Relaxed structures: Sr2CuO3

Biaxial strain was applied to Sr2CuO3 in the (100) plane. Positive strain is tensile. The atoms and the rest of the lattice relaxed, so that the only stress is the imposed one.

Sr2CuO3 (Immm), relaxed in BEEF-vdW (VASP):
{"group": "Immm", "cell": {"a": 3.559, "b": 4.001, "c": 12.812}, "sites": [["Cu", "2a", 0, 0, 0], ["O", "2d", 0, 0.5, 0], ["O", "4i", 0, 0, 0.1552], ["Sr", "4i", 0, 0, 0.3532]]}

Sr2CuO3 (Immm), -1.5% biaxial strain in the (100) plane, relaxed in r2SCAN (VASP):
{"group": "Immm", "cell": {"a": 3.551, "b": 3.875, "c": 12.436}, "sites": [["Cu", "2a", 0, 0, 0], ["O", "2d", 0, 0.5, 0], ["O", "4i", 0, 0, 0.1554], ["Sr", "4i", 0, 0, 0.3531]]}

Sr2CuO3 (Immm), -1.5% biaxial strain in the (100) plane, relaxed in PBEsol (GPAW):
{"group": "Immm", "cell": {"a": 3.524, "b": 3.865, "c": 12.346}, "sites": [["Cu", "2a", 0, 0, 0], ["O", "2d", 0, 0.5, 0], ["O", "4i", 0, 0, 0.1563], ["Sr", "4i", 0, 0, 0.3531]]}

Sr2CuO3 (Immm), -1.5% biaxial strain in the (100) plane, relaxed in BEEF-vdW (VASP):
{"group": "Immm", "cell": {"a": 3.591, "b": 3.941, "c": 12.62}, "sites": [["Cu", "2a", 0, 0, 0], ["O", "2d", 0, 0.5, 0], ["O", "4i", 0, 0, 0.1564], ["Sr", "4i", 0, 0, 0.353]]}

Sr2CuO3 (Immm), +1.5% biaxial strain in the (100) plane, relaxed in r2SCAN (VASP):
{"group": "Immm", "cell": {"a": 3.484, "b": 3.993, "c": 12.815}, "sites": [["Cu", "2a", 0, 0, 0], ["O", "2d", 0, 0.5, 0], ["O", "4i", 0, 0, 0.1528], ["Sr", "4i", 0, 0, 0.3536]]}

Sr2CuO3 (Immm), +1.5% biaxial strain in the (100) plane, relaxed in PBEsol (GPAW):
{"group": "Immm", "cell": {"a": 3.456, "b": 3.982, "c": 12.722}, "sites": [["Cu", "2a", 0, 0, 0], ["O", "2d", 0, 0.5, 0], ["O", "4i", 0, 0, 0.1536], ["Sr", "4i", 0, 0, 0.3535]]}

Sr2CuO3 (Immm), +1.5% biaxial strain in the (100) plane, relaxed in BEEF-vdW (VASP):
{"group": "Immm", "cell": {"a": 3.532, "b": 4.061, "c": 13.004}, "sites": [["Cu", "2a", 0, 0, 0], ["O", "2d", 0, 0.5, 0], ["O", "4i", 0, 0, 0.1539], ["Sr", "4i", 0, 0, 0.3536]]}

Sr2CuO3 (Immm), +3% biaxial strain in the (100) plane, relaxed in r2SCAN (VASP):
{"group": "Immm", "cell": {"a": 3.457, "b": 4.052, "c": 13.004}, "sites": [["Cu", "2a", 0, 0, 0], ["O", "2d", 0, 0.5, 0], ["O", "4i", 0, 0, 0.1513], ["Sr", "4i", 0, 0, 0.3543]]}

Sr2CuO3 (Immm), +3% biaxial strain in the (100) plane, relaxed in PBEsol (GPAW):
{"group": "Immm", "cell": {"a": 3.428, "b": 4.041, "c": 12.91}, "sites": [["Cu", "2a", 0, 0, 0], ["O", "2d", 0, 0.5, 0], ["O", "4i", 0, 0, 0.152], ["Sr", "4i", 0, 0, 0.3542]]}

Sr2CuO3 (Immm), +3% biaxial strain in the (100) plane, relaxed in BEEF-vdW (VASP):
{"group": "Immm", "cell": {"a": 3.508, "b": 4.121, "c": 13.196}, "sites": [["Cu", "2a", 0, 0, 0], ["O", "2d", 0, 0.5, 0], ["O", "4i", 0, 0, 0.1524], ["Sr", "4i", 0, 0, 0.3544]]}

Sr2CuO3 (Immm), +3% biaxial strain in the (100) plane, other dimensions held, relaxed in r2SCAN (VASP):
{"group": "Immm", "cell": {"a": 3.516, "b": 4.052, "c": 13.004}, "sites": [["Cu", "2a", 0, 0, 0], ["O", "2d", 0, 0.5, 0], ["O", "4i", 0, 0, 0.1514], ["Sr", "4i", 0, 0, 0.3545]]}

Sr2CuO3 (Immm), +3% biaxial strain in the (100) plane, other dimensions held, relaxed in PBEsol (GPAW):
{"group": "Immm", "cell": {"a": 3.488, "b": 4.041, "c": 12.91}, "sites": [["Cu", "2a", 0, 0, 0], ["O", "2d", 0, 0.5, 0], ["O", "4i", 0, 0, 0.1521], ["Sr", "4i", 0, 0, 0.3544]]}

Sr2CuO3 (Immm), +3% biaxial strain in the (100) plane, other dimensions held, relaxed in BEEF-vdW (VASP):
{"group": "Immm", "cell": {"a": 3.559, "b": 4.121, "c": 13.196}, "sites": [["Cu", "2a", 0, 0, 0], ["O", "2d", 0, 0.5, 0], ["O", "4i", 0, 0, 0.1526], ["Sr", "4i", 0, 0, 0.3545]]}
